Relaxed structures: K2InBiI6

Hydrostatic pressure was applied to K2InBiI6. The atoms and the lattice relaxed at each pressure.

K2InBiI6 (Fm-3m), at 1.5 GPa, relaxed in PBEsol (VASP):
{"group": "Fm-3m", "cell": {"a": 12.005}, "sites": [["Bi", "4a", 0, 0, 0], ["I", "24e", 0, 0, 0.25], ["In", "4b", 0, 0, 0.5], ["K", "8c", 0.25, 0.25, 0.25]]}

K2InBiI6 (Fm-3m), at 3 GPa, relaxed in PBEsol (VASP):
{"group": "Fm-3m", "cell": {"a": 11.773}, "sites": [["Bi", "4a", 0, 0, 0], ["I", "24e", 0, 0, 0.2517], ["In", "4b", 0, 0, 0.5], ["K", "8c", 0.25, 0.25, 0.25]]}

K2InBiI6 (Fm-3m), at 4.5 GPa, relaxed in PBEsol (VASP):
{"group": "Fm-3m", "cell": {"a": 11.594}, "sites": [["Bi", "4a", 0, 0, 0], ["I", "24e", 0, 0, 0.2527], ["In", "4b", 0, 0, 0.5], ["K", "8c", 0.25, 0.25, 0.25]]}
